Crystal record: SrHf3O6 (P4/mmm)

This crystal was built from SrTi3O6 (P4/mmm; itself made from LaAlO3 by substitution) by replacing Ti by Hf.

How was it computed?
The DFT code relaxed the cell in PBEsol, with the DFT code's soft PAW datasets, plane waves to 420 eV, Gaussian smearing of 0.1 eV. A copy was also relaxed with the machine-learned potential MACE-MPA-0 and r2SCAN+rVV10.

Computing times, on virtual CPUs of a shared Intel Xeon (Granite Rapids) server
Method | k-points | One run
PBEsol | 8×8×4 | 36 s on 1 CPU
r2SCAN+rVV10 | 8×8×4 | 48 s on 1 CPU
HSE06 | 4×4×2 | 3.8 min on 1 CPU
MACE-MPA-0 | n/a | under 1 s on 1 CPU
One run is the wall time to compute the 10-atom cell from scratch, at fixed geometry with those k-points, plus any analysis of its bands, orbitals and charges, which differs between methods.

A machine-learned potential finds that this structure, once disturbed, distorts and gains at least 364 meV per atom. The density of states is a broadened average over interpolated bands, and can be 20% or more from the value at the Fermi level itself.

What does the calculation predict?
Property | PBEsol | MACE-MPA-0 | r2SCAN+rVV10
Formation energy (eV/atom) | −2.690 | −2.899 | −2.923
Volume per atom (Å³) | 13.49 | 13.94 | 13.51
Density of states at E_F (states/eV per atom) | 0.54 | n/a | 0.54

It has no band gap in PBEsol, and the states at the Fermi level are mainly Hf d.

What is known of its stability?
At 0 K, MACE-MPA-0 finds it unstable, with imaginary vibration at the zone centre (down to 240i cm⁻¹).

Where are the atoms?
The crystal is tetragonal (P4/mmm). Its primitive cell in POSCAR format:
SrHf3O6
1.0
4.0706 0 0
0 4.0706 0
0 0 8.144
O Hf Sr
6 3 1
Direct
0.5 0 0.7368
0 0.5 0.7368
0 0 0
0.5 0 0.2632
0 0.5 0.2632
0 0 0.5
0 0 0.7459
0 0 0.2541
0.5 0.5 0.5
0.5 0.5 0